Relaxed structures: RbCl

Films of RbCl with (110) faces were cut to different thicknesses. Each has the bulk's composition, and bare surfaces. The in-plane lattice was held at the bulk's, and all atoms relaxed.

The (110) surface of RbCl (Pm-3m), 8.2 Å film, relaxed in PBEsol (VASP):
6
Lattice="3.8876 0 0 0 5.4979 0 0 0 18.4979" pbc="T T F"
Cl 1.944 0 6.519
Rb 0 2.749 6.554
Rb 0 0 9.249
Cl 1.944 2.749 9.249
Rb 0 2.749 11.944
Cl 1.944 0 11.979

The (110) surface of RbCl (Pm-3m), 11.0 Å film, relaxed in PBEsol (VASP) (doubtful):
8
Lattice="3.8876 0 0 0 5.4979 0 0 0 21.2469" pbc="T T F"
Cl 1.944 0 6.519
Rb 0 2.749 6.555
Rb 0 0 9.235
Cl 1.944 2.749 9.242
Cl 1.944 0 12.005
Rb 0 2.749 12.012
Rb 0 0 14.692
Cl 1.944 2.749 14.728

The (110) surface of RbCl (Pm-3m), 13.7 Å film, relaxed in PBEsol (VASP):
10
Lattice="3.8876 0 0 0 5.4979 0 0 0 23.9959" pbc="T T F"
Cl 1.944 0 6.514
Rb 0 2.749 6.55
Rb 0 0 9.233
Cl 1.944 2.749 9.239
Cl 1.944 0 11.998
Rb 0 2.749 11.998
Rb 0 0 14.763
Cl 1.944 2.749 14.756
Rb 0 2.749 17.446
Cl 1.944 0 17.482

The (110) surface of RbCl (Pm-3m), 16.5 Å film, relaxed in PBEsol (VASP):
12
Lattice="3.8876 0 0 0 5.4979 0 0 0 26.7449" pbc="T T F"
Cl 1.944 0 6.512
Rb 0 2.749 6.548
Rb 0 0 9.231
Cl 1.944 2.749 9.238
Cl 1.944 0 11.997
Rb 0 2.749 11.998
Rb 0 0 14.747
Cl 1.944 2.749 14.748
Cl 1.944 0 17.507
Rb 0 2.749 17.514
Rb 0 0 20.197
Cl 1.944 2.749 20.233
